MgRhGa (P-62m)

The starting structure is a calculated one from the Alexandria database (agm002343236).

How was it computed?
Structure relaxed by PBEsol in our DFT code. Also run on that structure: the hybrid HSE06 (our DFT code). Relaxed separately: the machine-learned potential PET-MAD-S 1.6 and BLYP (VASP).

Computing times, on virtual CPUs of a shared AMD EPYC server
Method | k-points | One run
PBEsol (our DFT code) | 6×6×8 | 41 s on 1 CPU
BLYP (VASP) | 6×6×8 | not given
r2SCAN (our DFT code) | 6×6×8 | 74 s on 1 CPU
TM (VASP) | 6×6×8 | not given
HSE06 (our DFT code) | 6×6×8 | 65 s on 8 CPUs
PET-MAD-S 1.6 | n/a | under 1 s on 1 CPU
One run is the wall time to compute the 9-atom cell from scratch, at fixed geometry with those k-points, plus any analysis of its bands, orbitals and charges, which differs between methods.

PBEsol: This metal's shear constants change too much with the k-mesh or smearing to give. HSE06 tends to make a metal's bands too wide and its moments too large, so a GGA is often nearer to measurement. The density of states is a broadened average over interpolated bands, and can be 20% or more from the value at the Fermi level itself.

Where are the atoms?
{"space_group": "P-62m (No. 189)", "abc_angstrom": [6.553, 6.553, 3.884], "angles": [90, 90, 120], "sites": [["Mg", "3f", 0, 0.4164, 0], ["Ga", "3g", 0, 0.7463, 0.5], ["Rh", "1a", 0, 0, 0], ["Rh", "2d", 0.3333, 0.6667, 0.5]]}

What does the calculation predict?
Property | PBEsol | HSE06 | PET-MAD-S 1.6 | BLYP
Formation energy (eV/atom) | −0.493 | n/a | −0.542 | −0.570
Volume per atom (Å³) | 16.05 | n/a | 16.11 | 17.38
Bulk modulus (GPa) | 116 | n/a | 109 | n/a
Density of states at E_F (states/eV per atom) | 0.37 | 0.30 | n/a | 0.41
Highest phonon at Γ (cm⁻¹) | 253 | n/a | 267 | n/a

It has no band gap in PBEsol. It has none in HSE06 either.

What is known of its stability?
At 0 K, PBEsol in the program VASP finds no imaginary vibration at the zone centre.